Computed properties of Ge2SnCl8 (C2/m)

This crystal was modelled from Ge2SnF8 (C2/m) by replacing F by Cl.

VASP relaxed the cell in r2SCAN+rVV10, with PBE PAW potentials (Cl, Ge_d, Sn_d), a 520 eV cutoff, Gaussian smearing of 0.02 eV. That geometry also served for the hybrid HSE06 (VASP) and the hybrid HSEsol (VASP). A copy was also relaxed with rev-vdW-DF2 (Quantum ESPRESSO).

Computing times, on virtual CPUs of a shared Intel Xeon server
Method | k-points | One run
r2SCAN+rVV10 (VASP) | 5×5×6 | not given
rev-vdW-DF2 (Quantum ESPRESSO) | 5×5×6 | 4.2 min on 16 CPUs
HSEsol (VASP) | 3×3×3 | not given
HSE06 (VASP) | 3×3×3 | not given
One run is the wall time to compute the 11-atom cell from scratch, at fixed geometry with those k-points, plus any analysis of its bands, orbitals and charges, which differs between methods. Semilocal runs correct the energies, forces and stresses of HSE06 (VASP) for a coarse k-mesh, and a single run's time leaves them out.

HSEsol is HSE06's screened hybrid on PBEsol in place of PBE. The HSE06 k-mesh is coarse, which can put its gap about 0.05 eV off.

The crystal is monoclinic, C2/m (No. 12), with a = 11.559 Å, b = 8.645 Å, c = 6.186 Å, β = 108.4°. Its sites are Cl 4i (0.1219, 0, 0.744), 4i (0.4090, 0, 0.166), 8j (0.1380, 0.194, 0.243); Ge 4i (0.6427, 0, 0.228); Sn 2a (0, 0, 0). Sn has 6 Cl at 2.43 to 2.47 Å; Ge has 5 Cl at 2.32 to 2.67 Å.

Property | Method and value
Band gap (eV) | r2SCAN+rVV10 gives 2.17, HSE06 gives 2.73, rev-vdW-DF2 gives 1.72, HSEsol gives 2.65
Formation energy (eV/atom) | r2SCAN+rVV10 gives −1.017, rev-vdW-DF2 gives −0.981
Volume per atom (Å³) | r2SCAN+rVV10 gives 26.66, rev-vdW-DF2 gives 27.33
Harmonic-mean hole mass (m_e) | r2SCAN+rVV10 gives 0.84

In r2SCAN+rVV10 the gap is nearly direct; the valence edge is mainly Cl p and Ge s; the conduction edge is mainly Cl p and Sn s.